Tetragonal ScAu2NiB from first principles

This crystal was built from ScIr2NiB (P4/mmm) by replacing Ir by Au.

How was it computed?
r2SCAN: meta-GGA DFT (our DFT code), gave the structure
HSE06: hybrid DFT (our DFT code), relaxed for itself
PBEsol: plane-wave DFT (our DFT code), relaxed for itself
SevenNet-0: machine-learned potential, relaxed for itself

Computing times, on virtual CPUs of a shared AMD EPYC server
Method | k-points | One run
r2SCAN (our DFT code) | 9×9×9 | 39 s on 1 CPU
r2SCAN (GPAW) | 9×9×9 | not given
PBEsol (our DFT code) | 9×9×9 | 34 s on 1 CPU
r2SCAN (our DFT code, second run) | 9×9×9 | 30 s on 1 CPU
HSEsol (our DFT code) | 7×7×7 | 60 s on 2 CPUs
HSE06 (our DFT code) | 7×7×7 | 59 s on 2 CPUs
SevenNet-0 | n/a | under 1 s on 1 CPU
PBEsol+DMFT (w2dynamics) | 14×12×12 | not given
One run is the wall time to compute the 5-atom cell from scratch, at fixed geometry with those k-points, plus any analysis of its bands, orbitals and charges, which differs between methods. DMFT's k-points and times are for primitive cells, which can have fewer atoms, and one run covers its bands and all the iterations of its loop.

A machine-learned potential finds that this structure, once disturbed, distorts and gains at least 164 meV per atom. The properties listed below are for a state with no moment on Ni. HSE06 tends to make a metal's bands too wide and its moments too large, so a GGA is often nearer to measurement. The density of states is a broadened average over interpolated bands, and can be 20% or more from the value at the Fermi level itself.

Where are the atoms?
The crystal is tetragonal (P4/mmm). Its primitive cell in extended XYZ format, in Å:
5
Lattice="4.3472 0 0 0 4.3472 0 0 0 3.9911" pbc="T T T"
B 2.174 2.174 1.996
Sc 0 0 0
Ni 2.174 2.174 0
Au 0 2.174 1.996
Au 2.174 0 1.996

What does the calculation predict?
Property | Method and value
Formation energy (eV/atom) | r2SCAN gives −0.167, HSE06 gives −0.173, PBEsol gives −0.200, SevenNet-0 gives −0.239
Volume per atom (Å³) | r2SCAN gives 15.08, HSE06 gives 15.07, PBEsol gives 14.81, SevenNet-0 gives 15.65
Density of states at E_F (states/eV per atom) | r2SCAN gives 0.55, HSE06 gives 0.38, PBEsol gives 0.58
Highest phonon at Γ (cm⁻¹) | HSE06 gives 493, PBEsol gives 530, SevenNet-0 gives 593

It has no band gap in r2SCAN, and the states at the Fermi level are mainly Sc d and Ni d. It has none in HSEsol or HSE06 either. Dynamical mean-field theory (PBEsol+DMFT in w2dynamics; U = 8.5 eV and J = 0.93 eV on Ni d) describes the paramagnet at 600 K. Such results depend on U and J. The paramagnet is a Fermi liquid. It has a mass enhancement of 1.1 and no large unscreened d moment.

What is known of its stability?
At 0 K, PBEsol finds it unstable, with imaginary vibration at the zone centre (down to 100i cm⁻¹).